Relaxed structures: Nb3Br8

Sheets with different numbers of (0001) layers were taken from layered Nb3Br8, stacked as in the bulk. Each sheet stands free in vacuum, and its atoms and in-plane lattice relaxed.

Nb3Br8 (R-3m), relaxed in PBE+D3(BJ) (VASP):
{"group": "R-3m", "cell": {"a": 7.054, "c": 38.509}, "sites": [["Br", "6c", 0, 0, 0.2143], ["Br", "6c", 0, 0, 0.3646], ["Br", "18h", 0.0003, 0.5001, 0.7944], ["Br", "18h", 0.0067, 0.5034, 0.6217], ["Nb", "18h", 0.0627, 0.5314, 0.0824]]}

A sheet of Nb3Br8 (R-3m), 1 layer, relaxed in PBE+D3(BJ) (VASP):
11
Lattice="7.0611 0 0 -3.5305 6.1151 0 0 0 16.7186" pbc="T T F"
Br 0 4.077 6.485
Br 1.735 1.002 7.029
Br 5.326 1.002 7.029
Br 3.531 4.111 7.029
Nb -1.437 3.247 8.466
Nb 1.437 3.247 8.466
Nb 0 5.736 8.466
Br 3.531 2.038 9.881
Br 0 2.044 10.23
Br -1.761 5.093 10.23
Br 1.761 5.093 10.23

A sheet of Nb3Br8 (R-3m), 2 layers, relaxed in PBE+D3(BJ) (VASP):
22
Lattice="7.0535 0 0 -3.5268 6.1085 0 0 0 23.4364" pbc="T T F"
Br 0 4.072 6.477
Br 1.738 1.004 7.01
Br 5.315 1.004 7.01
Br 3.527 4.101 7.01
Nb -1.433 3.245 8.458
Nb 1.433 3.245 8.458
Nb 0 5.728 8.458
Br 3.527 2.036 9.874
Br 0 2.036 10.208
Br -1.764 5.091 10.208
Br 1.764 5.091 10.208
Br 3.527 0 13.229
Br -1.764 3.054 13.229
Br 1.764 3.054 13.229
Br 0 0 13.562
Nb 0 2.417 14.978
Nb -1.433 4.9 14.978
Nb 1.433 4.9 14.978
Br 1.788 1.032 16.426
Br 5.265 1.032 16.426
Br 3.527 4.044 16.426
Br 0 4.072 16.959

A sheet of Nb3Br8 (R-3m), 3 layers, relaxed in PBE+D3(BJ) (VASP):
33
Lattice="7.0538 0 0 -3.5269 6.1088 0 0 0 29.5663" pbc="T T F"
Br 0 4.073 6.461
Br 1.739 1.004 6.995
Br 5.315 1.004 6.995
Br 3.527 4.101 6.995
Nb -1.433 3.245 8.442
Nb 1.433 3.245 8.442
Nb 0 5.728 8.442
Br 3.527 2.036 9.858
Br 0 2.036 10.191
Br -1.764 5.091 10.191
Br 1.764 5.091 10.191
Br 3.527 0.001 13.211
Br 1.764 3.054 13.211
Br 5.289 3.054 13.211
Br 0 0 13.548
Nb 0 2.42 14.96
Nb -1.431 4.899 14.96
Nb 1.431 4.899 14.96
Br 1.798 1.038 16.401
Br 5.256 1.038 16.401
Br 3.527 4.033 16.401
Br 0 4.073 16.933
Br 0 0 19.376
Br 3.527 0.044 19.914
Br 1.802 3.032 19.914
Br 5.252 3.032 19.914
Nb 0 1.655 21.349
Nb -2.093 5.281 21.349
Nb 2.094 5.281 21.349
Br 0 4.073 22.76
Br 1.761 1.017 23.114
Br 5.293 1.017 23.114
Br 3.527 4.076 23.114
